Relaxed structures: HfPtNi4

Superlattices of HfPtNi4 and HfPtCo4 were built with (001) interfaces. Each has n planes of Ni and then n of Co, and n was varied. Each stands free: its atoms and lattice relaxed, so the two kinds of layer share one in-plane lattice. The two pure crystals are given unstrained, in the same structure.

HfPtCo2Ni2 (Imm2), 3 + 3 superlattice, spin-polarized, relaxed in PBEsol (VASP):
{"group": "Imm2", "cell": {"a": 4.693, "b": 4.733, "c": 20.125}, "sites": [["Co", "4c", 0.2481, 0, 0.2093], ["Co", "4c", 0.2486, 0, 0.8745], ["Co", "4d", 0, 0.2462, 0.7913], ["Hf", "2a", 0, 0, 0.0014], ["Hf", "2a", 0, 0, 0.3349], ["Hf", "2a", 0, 0, 0.6634], ["Ni", "4c", 0.2497, 0, 0.541], ["Ni", "4d", 0, 0.249, 0.1257], ["Ni", "4d", 0, 0.2495, 0.4588], ["Pt", "2b", 0, 0.5, 0.2503], ["Pt", "2b", 0, 0.5, 0.5839], ["Pt", "2b", 0, 0.5, 0.9151]]}

HfPtCo2Ni2 (P-4m2), 4 + 4 superlattice, spin-polarized, relaxed in PBEsol (VASP):
{"group": "P-4m2", "cell": {"a": 4.713, "c": 13.409}, "sites": [["Co", "4j", 0, 0.2522, 0.0628], ["Co", "4k", 0.2491, 0.5, 0.1861], ["Hf", "2g", 0, 0.5, 0.3768], ["Hf", "2g", 0, 0.5, 0.8721], ["Ni", "4j", 0, 0.2509, 0.5629], ["Ni", "4k", 0.2491, 0.5, 0.6869], ["Pt", "1b", 0.5, 0.5, 0], ["Pt", "1c", 0.5, 0.5, 0.5], ["Pt", "2e", 0, 0, 0.2483]]}
